Computed properties of Co12CuPd3 (P-6m2)

Co12CuPd3 was derived from Co3Cu (P3m1; itself made from Co by substitution) by replacing 75% of the Cu by Pd in an ordered pattern.

We optimised the atoms and lattice with plane-wave r2SCAN in VASP, keeping the symmetry. For comparison we relaxed it with PBEsol (VASP) and the machine-learned potential PET-OMat-S.

Computing times, on virtual CPUs of a shared Intel Xeon server
Method | k-points | One run
r2SCAN (VASP) | 8×8×4 | 8.7 min on 16 CPUs
PBEsol (VASP) | 8×8×4 | 3.5 min on 8 CPUs
PET-OMat-S | n/a | under 1 s on 1 CPU
One run is the wall time to compute the 16-atom cell from scratch, at fixed geometry with those k-points, plus any analysis of its bands, orbitals and charges, which differs between methods.

r2SCAN tends to overstate a metal's moments. The spins were started parallel, and another order may lie lower.

The crystal is hexagonal (P-6m2). Its primitive cell in extended XYZ format, in Å:
16
Lattice="5.1166 0 0 -2.5583 4.4311 0 0 0 8.2575" pbc="T T T"
Co 1.279 0.739 0.914
Co 0.019 2.965 0.914
Co 3.837 0.717 0.914
Co 2.54 2.965 0.914
Co 1.279 0.739 5.279
Co 0.019 2.965 5.279
Co 3.837 0.717 5.279
Co 2.54 2.965 5.279
Co -0.006 1.481 7.225
Co -1.279 3.686 7.225
Co 2.564 1.481 7.225
Co 1.279 3.693 7.225
Pd 0.002 1.476 3.097
Pd -1.279 3.695 3.097
Pd 2.557 1.476 3.097
Cu 1.279 3.693 3.097

Property | Method and value
Formation energy (eV/atom) | r2SCAN gives 0.051, PBEsol gives 0.074, PET-OMat-S gives 0.057
Spin moment per atom (μB) | r2SCAN gives 1.41, PBEsol gives 1.27
Volume per atom (Å³) | r2SCAN gives 11.70, PBEsol gives 11.34, PET-OMat-S gives 11.88
Bulk modulus (GPa) | PET-OMat-S gives 175

It has no band gap in r2SCAN, and the states at the Fermi level are mainly Co d.

At 0 K, PET-OMat-S finds no imaginary vibration in a supercell of 64 atoms. In r2SCAN it is unstable against its elements.